Relaxed structures: Mn8Co

Films of Mn8Co with (101) faces were cut to different thicknesses. Each has the bulk's composition, and bare surfaces. Indices refer to the conventional cell of the ordered crystal (I4/mmm). On the cubic axes of the simpler crystal in which Mn and Co aren't told apart, (101) is of the type {311}. The in-plane lattice was held at the bulk's, and all atoms relaxed.

The (101) surface of Mn8Co (I4/mmm), 6.2 Å film, spin-polarized, relaxed in PBEsol (doubtful):
18
Lattice="5.4609 0.0002 0 -0.5446 5.4337 0 0 0 18.2109" pbc="T T F"
Mn 0.445 1.176 6.589
Mn 2.176 2.973 6.575
Mn 3.791 4.874 6.589
Mn 2.69 0.802 7.422
Mn 4.387 2.677 7.422
Co 0.531 4.461 7.533
Mn 4.942 0.47 8.641
Mn 1.078 2.313 8.663
Mn 2.722 4.13 8.663
Mn 1.646 0.163 9.547
Mn 4.918 3.78 9.547
Mn 3.243 2.006 9.57
Co 1.649 3.449 10.677
Mn 0.034 1.674 10.789
Mn 3.254 5.233 10.789
Mn 2.279 1.3 11.622
Mn 3.85 3.036 11.622
Mn 0.004 4.937 11.636

The (101) surface of Mn8Co (I4/mmm), 9.4 Å film, spin-polarized, relaxed in PBEsol (doubtful):
27
Lattice="5.4609 0.0002 0 -0.5446 5.4337 0 0 0 21.3317" pbc="T T F"
Mn 0.47 1.169 6.511
Mn 3.8 4.85 6.511
Mn 2.194 2.956 6.58
Mn 2.695 0.782 7.46
Mn 4.407 2.675 7.46
Co 0.514 4.476 7.554
Mn 4.925 0.485 8.584
Mn 1.07 2.35 8.606
Mn 2.684 4.134 8.606
Mn 1.623 0.141 9.618
Mn 3.254 1.997 9.57
Mn 4.938 3.805 9.618
Mn 0.024 1.682 10.666
Co 1.635 3.462 10.666
Mn 3.245 5.242 10.666
Mn 2.191 1.35 11.714
Mn 3.792 3.119 11.714
Mn 0.015 4.927 11.761
Mn 4.349 1.006 12.748
Mn 0.585 2.79 12.725
Mn 2.199 4.574 12.725
Co 2.756 2.448 13.778
Mn 1.119 0.709 13.872
Mn 4.323 4.25 13.872
Mn 3.344 0.321 14.82
Mn 4.93 2.074 14.82
Mn 1.075 3.968 14.752

The (101) surface of Mn8Co (I4/mmm), 12.5 Å film, spin-polarized, relaxed in PBEsol (doubtful):
36
Lattice="5.4609 0.0002 0 -0.5446 5.4337 0 0 0 24.4526" pbc="T T F"
Mn 0.468 1.177 6.497
Mn 3.792 4.85 6.497
Mn 2.202 2.948 6.592
Mn 2.696 0.778 7.427
Mn 4.411 2.673 7.427
Co 0.516 4.474 7.525
Mn 4.927 0.483 8.591
Mn 1.058 2.357 8.615
Mn 2.676 4.146 8.615
Mn 3.255 1.996 9.54
Mn 1.624 0.128 9.583
Mn 4.951 3.806 9.583
Mn 0.032 1.671 10.702
Co 1.636 3.461 10.676
Mn 3.257 5.235 10.702
Mn 2.196 1.329 11.675
Mn 3.813 3.117 11.675
Mn 0.019 4.924 11.663
Mn 4.34 1.014 12.789
Mn 0.546 2.822 12.777
Mn 2.163 4.609 12.777
Mn 1.102 0.703 13.75
Co 2.723 2.477 13.777
Mn 4.326 4.267 13.75
Mn 3.28 0.377 14.869
Mn 4.868 2.133 14.869
Mn 1.104 3.942 14.913
Mn 1.682 1.792 15.838
Mn 3.301 3.581 15.838
Mn 5.437 0.022 15.862
Co 3.842 1.464 16.928
Mn -0.052 3.265 17.026
Mn 1.662 5.16 17.026
Mn 2.156 2.99 17.861
Mn 0.566 1.088 17.956
Mn 3.89 4.762 17.956
